IrPdSi2 (P4/mmm)

IrPdSi2 was built from RuPdSi2 (P4/mmm; itself made from RuSi by substitution) by replacing Ru by Ir.

How was it computed?
We optimised the atoms and lattice with plane-wave PBEsol in our DFT code, keeping the symmetry. For comparison we relaxed it with the machine-learned potential PET-OMat-S and PBE (VASP).

Computing times, on virtual CPUs of a shared Intel Xeon (Granite Rapids) server
Method | k-points | One run
PBEsol (our DFT code) | 13×13×6 | 22 s on 1 CPU
PBE (VASP) | 13×13×6 | not given
r2SCAN+SOC (our DFT code) | 13×13×6 | 2 min on 2 CPUs
PET-OMat-S | n/a | under 1 s on 1 CPU
One run is the wall time to compute the 4-atom cell from scratch, at fixed geometry with those k-points, plus any analysis of its bands, orbitals and charges, which differs between methods.

A machine-learned potential finds that this structure, once disturbed, distorts and gains at least 252 meV per atom. The density of states is a broadened average over interpolated bands, and can be 20% or more from the value at the Fermi level itself. PBEsol: This metal's shear constants change too much with the k-mesh or smearing to give. The Fermi velocity is from interpolated bands, which at times puts it 10 to 20% too low.

Where are the atoms?
The crystal is tetragonal (P4/mmm). Its primitive cell in extended XYZ format, in Å:
4
Lattice="2.9203 0 0 0 2.9203 0 0 0 6.3119" pbc="T T T"
Si 1.46 1.46 1.551
Si 1.46 1.46 4.761
Ir 0 0 0
Pd 0 0 3.156

What does the calculation predict?
Formation energy (eV/atom): PBEsol gives −0.339, PET-OMat-S gives −0.259, PBE gives −0.257
Volume per atom (Å³): PBEsol gives 13.46, PET-OMat-S gives 13.90, PBE gives 13.92
Bulk modulus (GPa): PBEsol gives 214, PET-OMat-S gives 178
Density of states at E_F (states/eV per atom): PBEsol gives 0.63, PBE gives 0.69
Highest phonon at Γ (cm⁻¹): PBEsol gives 372, PET-OMat-S gives 352
Mean Fermi velocity (10⁵ m/s): PBEsol gives 5.0, PBE gives 4.6

It has no band gap in PBEsol.

What is known of its stability?
At 0 K, PBEsol finds no imaginary vibration at the zone centre, though PET-OMat-S finds it unstable, with imaginary vibration in a supercell of 16 atoms (down to 84i cm⁻¹).